Crystal record: Cu2Ni3SbO8 (R-3m)

Cu2Ni3SbO8 was derived from Li2Ni3SbO8 (R-3m) by replacing Li by Cu.

PBEsol: plane-wave DFT (VASP), gave the structure
CHGNet 0.3.0: machine-learned potential, relaxed for itself

Computing times, on virtual CPUs of a shared server
Method | k-points | Work | Runs | Total CPU time
PBEsol (VASP) | 7×7×7 | 5 cells of 14 atoms, relaxed | 41 | 14 h
CHGNet 0.3.0 | n/a | 5 cells of 14 atoms, relaxed, some with phonons and elastic constants | 110 | 1.5 min
This crystal was computed as one of a series. A total includes any relaxation, mostly from another method's geometry, and further runs for band edges, spin states, other properties or references, whose cells and meshes can differ.

PBEsol often misses the gap of magnetic compounds like this one. The density of states is a broadened average over interpolated bands, and can be 20% or more from the value at the Fermi level itself. Bulk Cu2Ni3SbO8 was computed with parallel spins. At its relaxed geometry under PBEsol, one antiparallel start ends about 15 meV per magnetic atom higher, and no other order was tried.

The crystal is trigonal (R-3m). Its primitive cell in POSCAR format:
Cu2Ni3SbO8
1.0
0 3.3605 4.9164
-2.9103 -1.6802 4.9164
2.9103 -1.6802 4.9164
Cu O Ni Sb
2 8 3 1
Direct
0.1392 0.1392 0.1392
0.8608 0.8608 0.8608
0.2695 0.2695 0.2695
0.7243 0.2586 0.2586
0.2586 0.2586 0.7243
0.2586 0.7243 0.2586
0.7414 0.2757 0.7414
0.7414 0.7414 0.2757
0.2757 0.7414 0.7414
0.7305 0.7305 0.7305
0.5 0 0.5
0.5 0.5 0
0 0.5 0.5
0.5 0.5 0.5

Property | PBEsol | CHGNet 0.3.0
Formation energy (eV/atom) | −0.950 | n/a
Spin moment per atom (μB) | 0.21 | n/a
Volume per atom (Å³) | 10.30 | 10.87
Bulk modulus (GPa) | n/a | 105
Density of states within 0.4 eV of E_F (states/eV per atom) | 0.49 | n/a

It has no band gap in PBEsol, and the states at the Fermi level are mainly Ni d, O p and Cu d.

At 0 K, CHGNet 0.3.0 finds no imaginary vibration at the zone centre.